Relaxed structures: Cs3RbBr4

In Cs3RbBr4, one Br atom in 16 (next to 5 Cs and 1 Rb) was replaced by Cl, Se or Te. All runs used one cell of 32 atoms, in which the atoms and the lattice relaxed.

Cs3RbBr4 (Cmmm), relaxed in HSE06:
{"group": "Cmmm", "cell": {"a": 10.276, "b": 14.524, "c": 5.133}, "sites": [["Br", "4h", 0.2412, 0.5, 0.5], ["Br", "4i", 0, 0.2547, 0], ["Cs", "2a", 0, 0, 0], ["Cs", "4f", 0.25, 0.25, 0.5], ["Rb", "2b", 0, 0.5, 0]]}

Cs3RbBr4 (Cmmm), relaxed in PBEsol:
{"group": "Cmmm", "cell": {"a": 10.064, "b": 14.224, "c": 5.027}, "sites": [["Br", "4h", 0.2413, 0.5, 0.5], ["Br", "4i", 0, 0.2546, 0], ["Cs", "2a", 0, 0, 0], ["Cs", "4f", 0.25, 0.25, 0.5], ["Rb", "2b", 0, 0.5, 0]]}

Cl substituting for Br (next to 5 Cs and 1 Rb) in Cs3RbBr4 (Cmmm), 1 in 16, relaxed in HSE06:
{"group": "Imm2", "cell": {"a": 10.245, "b": 20.469, "c": 14.496}, "sites": [["Br", "2a", 0, 0, 0.2547], ["Br", "2a", 0, 0, 0.7454], ["Br", "2b", 0, 0.5, 0.7458], ["Br", "4d", 0, 0.2473, 0.7454], ["Br", "4d", 0, 0.2502, 0.2547], ["Br", "8e", 0.24, 0.3754, 0.4997], ["Br", "8e", 0.2422, 0.1248, 0.5003], ["Cl", "2b", 0, 0.5, 0.2543], ["Cs", "2a", 0, 0, 0.0006], ["Cs", "2b", 0, 0.5, 0.0043], ["Cs", "4d", 0, 0.2492, 0.9992], ["Cs", "8e", 0.2446, 0.3779, 0.25], ["Cs", "8e", 0.2485, 0.3745, 0.75], ["Rb", "2a", 0, 0, 0.4994], ["Rb", "2b", 0, 0.5, 0.4953], ["Rb", "4d", 0, 0.2492, 0.5008]]}

Cl substituting for Br (next to 5 Cs and 1 Rb) in Cs3RbBr4 (Cmmm), 1 in 16, relaxed in PBEsol:
{"group": "Imm2", "cell": {"a": 10.034, "b": 20.044, "c": 14.195}, "sites": [["Br", "2a", 0, 0, 0.2546], ["Br", "2a", 0, 0, 0.7454], ["Br", "2b", 0, 0.5, 0.7458], ["Br", "4d", 0, 0.2469, 0.7454], ["Br", "4d", 0, 0.2501, 0.2547], ["Br", "8e", 0.24, 0.3753, 0.4998], ["Br", "8e", 0.2422, 0.1248, 0.5002], ["Cl", "2b", 0, 0.5, 0.2543], ["Cs", "2a", 0, 0, 0.0006], ["Cs", "2b", 0, 0.5, 0.0044], ["Cs", "4d", 0, 0.2491, 0.9993], ["Cs", "8e", 0.2443, 0.378, 0.25], ["Cs", "8e", 0.2484, 0.3744, 0.75], ["Rb", "2a", 0, 0, 0.4994], ["Rb", "2b", 0, 0.5, 0.4954], ["Rb", "4d", 0, 0.2492, 0.5008]]}

Cl substituting for Br (next to 5 Cs and 1 Rb) in Cs3RbBr4 (Cmmm), 1 in 16, relaxed in r2SCAN:
{"group": "Imm2", "cell": {"a": 10.195, "b": 20.348, "c": 14.417}, "sites": [["Br", "2a", 0, 0, 0.2552], ["Br", "2a", 0, 0, 0.7447], ["Br", "2b", 0, 0.5, 0.7452], ["Br", "4d", 0, 0.2467, 0.7448], ["Br", "4d", 0, 0.2501, 0.2553], ["Br", "8e", 0.2389, 0.3753, 0.4997], ["Br", "8e", 0.2411, 0.1248, 0.5002], ["Cl", "2b", 0, 0.5, 0.2553], ["Cs", "2a", 0, 0, 0.0006], ["Cs", "2b", 0, 0.5, 0.0046], ["Cs", "4d", 0, 0.2491, 0.9992], ["Cs", "8e", 0.2441, 0.3781, 0.25], ["Cs", "8e", 0.2483, 0.3744, 0.75], ["Rb", "2a", 0, 0, 0.4994], ["Rb", "2b", 0, 0.5, 0.4953], ["Rb", "4d", 0, 0.2492, 0.5008]]}

Se substituting for Br (next to 5 Cs and 1 Rb) in Cs3RbBr4 (Cmmm), 1 in 16, spin-polarized, relaxed in HSE06:
{"group": "Imm2", "cell": {"a": 10.35, "b": 20.425, "c": 14.542}, "sites": [["Br", "2a", 0, 0, 0.2543], ["Br", "2a", 0, 0, 0.7454], ["Br", "2b", 0, 0.5, 0.745], ["Br", "4d", 0, 0.2505, 0.7455], ["Br", "4d", 0, 0.2523, 0.2545], ["Br", "8e", 0.2401, 0.1253, 0.4998], ["Br", "8e", 0.2426, 0.3744, 0.5003], ["Cs", "2a", 0, 0, 0.0001], ["Cs", "2b", 0, 0.5, 0.9982], ["Cs", "4d", 0, 0.2508, 0.0004], ["Cs", "8e", 0.2456, 0.1247, 0.7499], ["Cs", "8e", 0.249, 0.1253, 0.25], ["Rb", "2a", 0, 0, 0.4997], ["Rb", "2b", 0, 0.5, 0.502], ["Rb", "4d", 0, 0.2506, 0.4996], ["Se", "2b", 0, 0.5, 0.2555]]}

Se substituting for Br (next to 5 Cs and 1 Rb) in Cs3RbBr4 (Cmmm), 1 in 16, spin-polarized, relaxed in PBEsol:
{"group": "Imm2", "cell": {"a": 10.125, "b": 19.983, "c": 14.248}, "sites": [["Br", "2a", 0, 0, 0.2542], ["Br", "2a", 0, 0, 0.7448], ["Br", "2b", 0, 0.5, 0.7458], ["Br", "4d", 0, 0.2496, 0.7453], ["Br", "4d", 0, 0.2522, 0.2544], ["Br", "8e", 0.2403, 0.1253, 0.4996], ["Br", "8e", 0.2422, 0.3745, 0.5002], ["Cs", "2a", 0, 0, 0.9996], ["Cs", "2b", 0, 0.5, 0.9984], ["Cs", "4d", 0, 0.2506, 0.0002], ["Cs", "8e", 0.2471, 0.1243, 0.7499], ["Cs", "8e", 0.2492, 0.1255, 0.2499], ["Rb", "2a", 0, 0, 0.4996], ["Rb", "2b", 0, 0.5, 0.5028], ["Rb", "4d", 0, 0.2504, 0.4996], ["Se", "2b", 0, 0.5, 0.2567]]}

Se substituting for Br (next to 5 Cs and 1 Rb) in Cs3RbBr4 (Cmmm), 1 in 16, spin-polarized, relaxed in r2SCAN:
{"group": "Imm2", "cell": {"a": 10.294, "b": 20.297, "c": 14.468}, "sites": [["Br", "2a", 0, 0, 0.2549], ["Br", "2a", 0, 0, 0.7446], ["Br", "2b", 0, 0.5, 0.7443], ["Br", "4d", 0, 0.2504, 0.745], ["Br", "4d", 0, 0.2521, 0.2552], ["Br", "8e", 0.2392, 0.1253, 0.4999], ["Br", "8e", 0.2412, 0.3745, 0.5002], ["Cs", "2a", 0, 0, 0.9998], ["Cs", "2b", 0, 0.5, 0.9973], ["Cs", "4d", 0, 0.2507, 0.0004], ["Cs", "8e", 0.2464, 0.1247, 0.75], ["Cs", "8e", 0.249, 0.1253, 0.25], ["Rb", "2a", 0, 0, 0.4999], ["Rb", "2b", 0, 0.5, 0.5024], ["Rb", "4d", 0, 0.2505, 0.4998], ["Se", "2b", 0, 0.5, 0.2555]]}

Te substituting for Br (next to 5 Cs and 1 Rb) in Cs3RbBr4 (Cmmm), 1 in 16, spin-polarized, relaxed in HSE06:
{"group": "Imm2", "cell": {"a": 10.401, "b": 20.499, "c": 14.598}, "sites": [["Br", "2a", 0, 0, 0.2544], ["Br", "2a", 0, 0, 0.7451], ["Br", "2b", 0, 0.5, 0.7452], ["Br", "4d", 0, 0.2528, 0.2545], ["Br", "4d", 0, 0.2545, 0.7454], ["Br", "8e", 0.2385, 0.1257, 0.4994], ["Br", "8e", 0.2446, 0.3737, 0.5007], ["Cs", "2a", 0, 0, 0.9989], ["Cs", "2b", 0, 0.5, 0.9923], ["Cs", "4d", 0, 0.2521, 0.0015], ["Cs", "8e", 0.2379, 0.1285, 0.7498], ["Cs", "8e", 0.2467, 0.1248, 0.25], ["Rb", "2a", 0, 0, 0.5005], ["Rb", "2b", 0, 0.5, 0.5087], ["Rb", "4d", 0, 0.2519, 0.4983], ["Te", "2b", 0, 0.5, 0.2563]]}

Te substituting for Br (next to 5 Cs and 1 Rb) in Cs3RbBr4 (Cmmm), 1 in 16, spin-polarized, relaxed in PBEsol:
{"group": "Imm2", "cell": {"a": 10.183, "b": 20.042, "c": 14.3}, "sites": [["Br", "2a", 0, 0, 0.254], ["Br", "2a", 0, 0, 0.7447], ["Br", "2b", 0, 0.5, 0.7461], ["Br", "4d", 0, 0.2529, 0.2542], ["Br", "4d", 0, 0.2545, 0.7453], ["Br", "8e", 0.2386, 0.1258, 0.4993], ["Br", "8e", 0.2443, 0.3739, 0.5005], ["Cs", "2a", 0, 0, 0.9984], ["Cs", "2b", 0, 0.5, 0.9931], ["Cs", "4d", 0, 0.252, 0.0012], ["Cs", "8e", 0.2386, 0.1283, 0.7497], ["Cs", "8e", 0.2466, 0.1248, 0.2499], ["Rb", "2a", 0, 0, 0.5004], ["Rb", "2b", 0, 0.5, 0.5098], ["Rb", "4d", 0, 0.2519, 0.4984], ["Te", "2b", 0, 0.5, 0.2578]]}

Te substituting for Br (next to 5 Cs and 1 Rb) in Cs3RbBr4 (Cmmm), 1 in 16, spin-polarized, relaxed in r2SCAN:
{"group": "Imm2", "cell": {"a": 10.351, "b": 20.362, "c": 14.524}, "sites": [["Br", "2a", 0, 0, 0.255], ["Br", "2a", 0, 0, 0.7445], ["Br", "2b", 0, 0.5, 0.7446], ["Br", "4d", 0, 0.2528, 0.255], ["Br", "4d", 0, 0.2552, 0.7448], ["Br", "8e", 0.2375, 0.1257, 0.4996], ["Br", "8e", 0.2433, 0.3739, 0.5007], ["Cs", "2a", 0, 0, 0.9987], ["Cs", "2b", 0, 0.5, 0.9914], ["Cs", "4d", 0, 0.2522, 0.0014], ["Cs", "8e", 0.2378, 0.1288, 0.7498], ["Cs", "8e", 0.2463, 0.1246, 0.25], ["Rb", "2a", 0, 0, 0.5007], ["Rb", "2b", 0, 0.5, 0.5091], ["Rb", "4d", 0, 0.2519, 0.4986], ["Te", "2b", 0, 0.5, 0.2563]]}
